Orthorhombic Ba2Ag6SnPb from first principles

This crystal was built from BaAg3Sn (Fmm2) by replacing 50% of the Sn by Pb in an ordered pattern.

How was it computed?
Structure relaxed by r2SCAN in a DFT program. Relaxed separately: the hybrid HSE06 and PBEsol.

Computing times, on virtual CPUs of a shared AMD EPYC server
Method | k-points | One run
r2SCAN | 8×8×7 | 3.1 min on 2 CPUs
PBEsol | 8×8×7 | 3.1 min on 1 CPU
r2SCAN+SOC | 8×8×7 | 3.9 min on 6 CPUs
HSE06 | 8×8×7 | 98 s on 16 CPUs
HSEsol | 8×8×7 | 82 s on 16 CPUs
One run is the wall time to compute the 10-atom cell from scratch, at fixed geometry with those k-points, plus any analysis of its bands, orbitals and charges, which differs between methods.

HSE06 tends to make a metal's bands too wide and its moments too large, so a GGA is often nearer to measurement. The density of states is a broadened average over interpolated bands, and can be 20% or more from the value at the Fermi level itself.

What does the calculation predict?
Formation energy (eV/atom): r2SCAN gives −0.260, HSE06 gives −0.256, PBEsol gives −0.226
Volume per atom (Å³): r2SCAN gives 26.47, HSE06 gives 27.03, PBEsol gives 25.36
Bulk modulus (GPa): PBEsol gives 54
Density of states within 0.4 eV of E_F (states/eV per atom): r2SCAN gives 0.42, HSE06 gives 0.34, PBEsol gives 0.45
Shear modulus (GPa): PBEsol gives 13

It has no band gap in r2SCAN. It has none in HSE06 or HSEsol either.

What is known of its stability?
At 0 K, r2SCAN finds no imaginary vibration at the zone centre.

Where are the atoms?
The crystal is orthorhombic (Amm2). Its primitive cell in JSON:
{"lattice_angstrom": [[3.554, 0.0, 5.3875], [3.554, 0.0, -5.3875], [0.0, 6.9122, 0.0]], "species": ["Ag", "Ag", "Ag", "Ag", "Ag", "Ag", "Pb", "Sn", "Ba", "Ba"], "fractional": [[0.1669, 0.8331, 0.5], [0.5965, 0.4035, 0.0], [0.5346, 0.03, 0.2318], [0.97, 0.4654, 0.7682], [0.5346, 0.03, 0.7682], [0.97, 0.4654, 0.2318], [0.8918, 0.1082, 0.5], [0.3441, 0.6559, 0.0], [0.0065, 0.9935, 0.0], [0.4966, 0.5034, 0.5]]}